Relaxed structures: K2Na2PbO4

In K2Na2PbO4, every Pb atom was replaced by Si, Ge or Sn. Each began in the structure of K2Na2PbO4, and the atoms and the lattice relaxed within its symmetry.

K2Na2SiO4 (C2/m), unstable to distortion according to a learned potential, relaxed in PBEsol (our DFT code):
{"group": "C2/m", "cell": {"a": 12.054, "b": 3.14, "c": 8.252, "beta": 128.57}, "sites": [["K", "4i", 0.1832, 0, 0.7959], ["Na", "4i", 0.137, 0.5, 0.3938], ["O", "4i", 0.0592, 0.5, 0.9154], ["O", "4i", 0.1683, 0, 0.2443], ["Si", "2a", 0, 0, 0]]}

K2Na2SiO4 (C2/m), unstable to distortion according to a learned potential, relaxed in LDA (SIESTA):
{"group": "C2/m", "cell": {"a": 11.84, "b": 3.098, "c": 8.125, "beta": 128.44}, "sites": [["K", "4i", 0.1811, 0, 0.7943], ["Na", "4i", 0.137, 0.5, 0.3956], ["O", "4i", 0.06, 0.5, 0.9151], ["O", "4i", 0.1709, 0, 0.2478], ["Si", "2a", 0, 0, 0]]}

K2Na2GeO4 (C2/m), unstable to distortion according to a learned potential, relaxed in PBEsol (our DFT code):
{"group": "C2/m", "cell": {"a": 12.145, "b": 3.271, "c": 8.336, "beta": 127.93}, "sites": [["Ge", "2a", 0, 0, 0], ["K", "4i", 0.1828, 0, 0.7969], ["Na", "4i", 0.1386, 0.5, 0.3893], ["O", "4i", 0.061, 0.5, 0.9099], ["O", "4i", 0.1776, 0, 0.256]]}

K2Na2GeO4 (C2/m), unstable to distortion according to a learned potential, relaxed in LDA (SIESTA):
{"group": "C2/m", "cell": {"a": 11.934, "b": 3.24, "c": 8.215, "beta": 127.67}, "sites": [["Ge", "2a", 0, 0, 0], ["K", "4i", 0.1817, 0, 0.796], ["Na", "4i", 0.1384, 0.5, 0.3904], ["O", "4i", 0.0622, 0.5, 0.9087], ["O", "4i", 0.1808, 0, 0.2602]]}

K2Na2SnO4 (C2/m), relaxed in PBEsol (our DFT code):
{"group": "C2/m", "cell": {"a": 12.31, "b": 3.411, "c": 8.577, "beta": 127.41}, "sites": [["K", "4i", 0.1833, 0, 0.7963], ["Na", "4i", 0.1418, 0.5, 0.3865], ["O", "4i", 0.0624, 0.5, 0.9045], ["O", "4i", 0.1905, 0, 0.2722], ["Sn", "2a", 0, 0, 0]]}

K2Na2SnO4 (C2/m), relaxed in LDA (SIESTA):
{"group": "C2/m", "cell": {"a": 12.081, "b": 3.384, "c": 8.443, "beta": 127.05}, "sites": [["K", "4i", 0.1827, 0, 0.7958], ["Na", "4i", 0.1414, 0.5, 0.3875], ["O", "4i", 0.0638, 0.5, 0.9026], ["O", "4i", 0.193, 0, 0.2759], ["Sn", "2a", 0, 0, 0]]}

K2Na2SnO4 (C2/m), held on the lattice of K2Na2PbO4, relaxed in HSE06 (our DFT code):
{"group": "C2/m", "cell": {"a": 12.487, "b": 3.54, "c": 8.697, "beta": 127.66}, "sites": [["K", "4i", 0.186, 0, 0.7987], ["Na", "4i", 0.1439, 0.5, 0.3792], ["O", "4i", 0.0602, 0.5, 0.907], ["O", "4i", 0.1867, 0, 0.2681], ["Sn", "2a", 0, 0, 0]]}

K2Na2SnO4 (C2/m), held on the lattice of K2Na2PbO4, relaxed in PBEsol (our DFT code):
{"group": "C2/m", "cell": {"a": 12.394, "b": 3.545, "c": 8.656, "beta": 127.01}, "sites": [["K", "4i", 0.1868, 0, 0.8002], ["Na", "4i", 0.1422, 0.5, 0.3799], ["O", "4i", 0.0621, 0.5, 0.9062], ["O", "4i", 0.1874, 0, 0.2692], ["Sn", "2a", 0, 0, 0]]}

K2Na2SnO4 (C2/m), held on the lattice of K2Na2PbO4, relaxed in r2SCAN (our DFT code):
{"group": "C2/m", "cell": {"a": 12.46, "b": 3.549, "c": 8.647, "beta": 127.26}, "sites": [["K", "4i", 0.1856, 0, 0.7995], ["Na", "4i", 0.1436, 0.5, 0.3812], ["O", "4i", 0.0606, 0.5, 0.9057], ["O", "4i", 0.1866, 0, 0.2689], ["Sn", "2a", 0, 0, 0]]}

K2Na2SnO4 (C2/m), held on the lattice of K2Na2PbO4, relaxed in LDA (SIESTA):
{"group": "C2/m", "cell": {"a": 12.155, "b": 3.512, "c": 8.535, "beta": 126.59}, "sites": [["K", "4i", 0.1863, 0, 0.8001], ["Na", "4i", 0.142, 0.5, 0.3818], ["O", "4i", 0.0633, 0.5, 0.9043], ["O", "4i", 0.1903, 0, 0.2731], ["Sn", "2a", 0, 0, 0]]}
